Relaxed structures: ScAlO3

The amount of Pb in ScAlO3 was varied, by putting it in place of one Al atom in cells of 40 and 20 atoms. In each cell the atoms and the lattice relaxed.

ScAlO3 (R3c), relaxed in PBEsol (GPAW):
{"group": "R3c", "cell": {"a": 5.073, "c": 13.199}, "sites": [["Al", "6a", 0, 0, 0.351], ["O", "18b", 0.0603, 0.3487, 0.4213], ["Sc", "6a", 0, 0, 0.1351]]}

Pb substituting for Al in ScAlO3 (R3c), 12.5% Pb, spin-polarized, relaxed in PBEsol (GPAW):
{"group": "R3", "cell": {"a": 10.298, "c": 13.547}, "sites": [["Al", "3a", 0, 0, 0.8511], ["Al", "9b", 0.0019, 0.5036, 0.8526], ["Al", "9b", 0.1666, 0.833, 0.6859], ["O", "9b", 0.0019, 0.8173, 0.0859], ["O", "9b", 0.0083, 0.1907, 0.5822], ["O", "9b", 0.0091, 0.6955, 0.5904], ["O", "9b", 0.0099, 0.3182, 0.0816], ["O", "9b", 0.0113, 0.1667, 0.2452], ["O", "9b", 0.027, 0.8675, 0.7553], ["O", "9b", 0.1503, 0.6943, 0.09], ["O", "9b", 0.1731, 0.0318, 0.9204], ["Pb", "3a", 0, 0, 0.3674], ["Sc", "3a", 0, 0, 0.1389], ["Sc", "3a", 0, 0, 0.6394], ["Sc", "9b", 0.0106, 0.5066, 0.6375], ["Sc", "9b", 0.1694, 0.344, 0.4741]]}

Pb substituting for Al in ScAlO3 (R3c), 25% Pb, spin-polarized, relaxed in PBEsol (GPAW):
20
Lattice="2.5991 -4.5017 0 -2.5991 -4.5017 0 2.5991 1.5006 -9.2807" pbc="T T T"
Pb 2.599 -4.502 -8.834
O 1.405 -6.19 -8.031
O 1.734 -2.623 -8.031
O 2.06 -0.19 -8.031
Sc 0 -3.001 -7.112
Al 2.599 -1.501 -6.662
O 0.658 -4.457 -5.697
O 3.608 -2.843 -5.697
O 0.932 -1.704 -5.697
Sc 2.599 -4.502 -4.968
Al 0 -3.001 -4.303
O 1.964 -5.926 -3.48
O -1.048 -4.34 -3.48
O 1.683 -3.24 -3.48
Sc 0 -6.002 -2.74
Al 2.599 -4.502 -2.159
O 0.728 -7.489 -1.314
O 0.923 -4.628 -1.314
O 0.948 -1.388 -1.314
Sc 0 -3.001 -0.465
